Relaxed structures: Nb2WSi3C6

Shear strain was applied to Nb2WSi3C6 between [11-20] and [0001]. The strain is the decrease of the right angle between them, in hundredths of a radian. Indices refer to the conventional cell of the ordered crystal (P3m1). Only the atoms relaxed in the strained cells.

Nb2WSi3C6 (P3m1), +2.25% shear strain between [11-20] and [0001], relaxed in r2SCAN (VASP):
12
Lattice="1.5948 0.0179 2.7624 1.5948 0.0179 -2.7624 0.1857 16.4292 0" pbc="T T T"
C 1.61 0.738 -0.918
Si 1.606 2.666 -0.915
C 1.709 11.805 -0.92
W 1.76 13.768 -0.918
Si 0.017 0.129 0.003
C 0.084 6.211 -0.009
Si 0.096 8.197 -0.004
C 0.17 14.663 0.003
C 1.599 3.23 0.927
Nb 1.677 5.392 0.913
C 1.688 8.65 0.917
Nb 1.719 10.886 0.922

Nb2WSi3C6 (P3m1), +2.25% shear strain between [11-20] and [0001], relaxed in PBEsol (GPAW):
12
Lattice="1.5869 0.0178 2.7485 1.5869 0.0178 -2.7485 0.1848 16.3964 0" pbc="T T T"
C 1.608 0.737 -0.915
Si 1.603 2.669 -0.912
C 1.695 11.779 -0.911
W 1.755 13.732 -0.916
Si 0.023 0.129 0.001
C 0.08 6.201 -0.007
C 0.171 14.622 0.001
C 1.596 3.237 0.921
Nb 1.665 5.376 0.91
C 1.673 8.646 0.913
Nb 1.706 10.851 0.92
Si 1.678 8.2 2.745

Nb2WSi3C6 (P3m1), +4.5% shear strain between [11-20] and [0001], relaxed in r2SCAN (VASP):
12
Lattice="1.5948 0.0357 2.7624 1.5948 0.0357 -2.7624 0.3715 16.4292 0" pbc="T T T"
C 1.626 0.758 -0.91
Si 1.609 2.684 -0.899
C 1.832 11.822 -0.912
W 1.93 13.784 -0.911
Si 0.034 0.13 0.011
C 0.171 6.213 -0.033
C 0.343 14.666 0.011
C 1.596 3.248 0.946
Nb 1.761 5.404 0.893
C 1.771 8.671 0.899
Nb 1.85 10.903 0.927
Si 1.779 8.23 2.741

Nb2WSi3C6 (P3m1), +4.5% shear strain between [11-20] and [0001], relaxed in PBEsol (GPAW):
12
Lattice="1.5869 0.0356 2.7485 1.5869 0.0356 -2.7485 0.3696 16.3964 0" pbc="T T T"
C 1.624 0.755 -0.908
Si 1.609 2.685 -0.896
C 1.809 11.797 -0.902
W 1.924 13.75 -0.907
Si 0.042 0.129 0.008
C 0.171 6.203 -0.034
C 0.343 14.624 0.011
C 1.594 3.254 0.939
Nb 1.753 5.39 0.888
C 1.755 8.666 0.895
Nb 1.831 10.871 0.926
Si 1.765 8.217 2.728

Nb2WSi3C6 (P3m1), +6.75% shear strain between [11-20] and [0001], relaxed in r2SCAN (VASP):
12
Lattice="1.5948 0.0536 2.7624 1.5948 0.0536 -2.7624 0.5572 16.4292 0" pbc="T T T"
C 1.634 0.774 -0.884
Si 1.601 2.698 -0.864
C 2.014 11.843 -0.872
W 2.131 13.806 -0.881
Si 3.4 8.282 -0.102
Si 0.047 0.129 0.038
C 0.544 14.667 0.043
C 1.783 8.703 0.813
Nb 1.844 5.413 0.855
C 1.578 3.263 0.983
Nb 2.035 10.92 0.958
C 1.856 6.281 2.675

Nb2WSi3C6 (P3m1), +6.75% shear strain between [11-20] and [0001], relaxed in PBEsol (GPAW):
12
Lattice="1.5869 0.0535 2.7485 1.5869 0.0535 -2.7485 0.5544 16.3964 0" pbc="T T T"
C 1.627 0.772 -0.87
Si 1.586 2.699 -0.853
C 2.021 11.817 -0.851
W 2.142 13.771 -0.868
Si 3.35 8.267 -0.128
Si 0.052 0.129 0.046
C 0.557 14.625 0.052
Nb 1.841 5.395 0.838
C 1.738 8.705 0.781
C 1.561 3.27 0.986
Nb 2.042 10.886 0.967
C 1.848 6.271 2.648
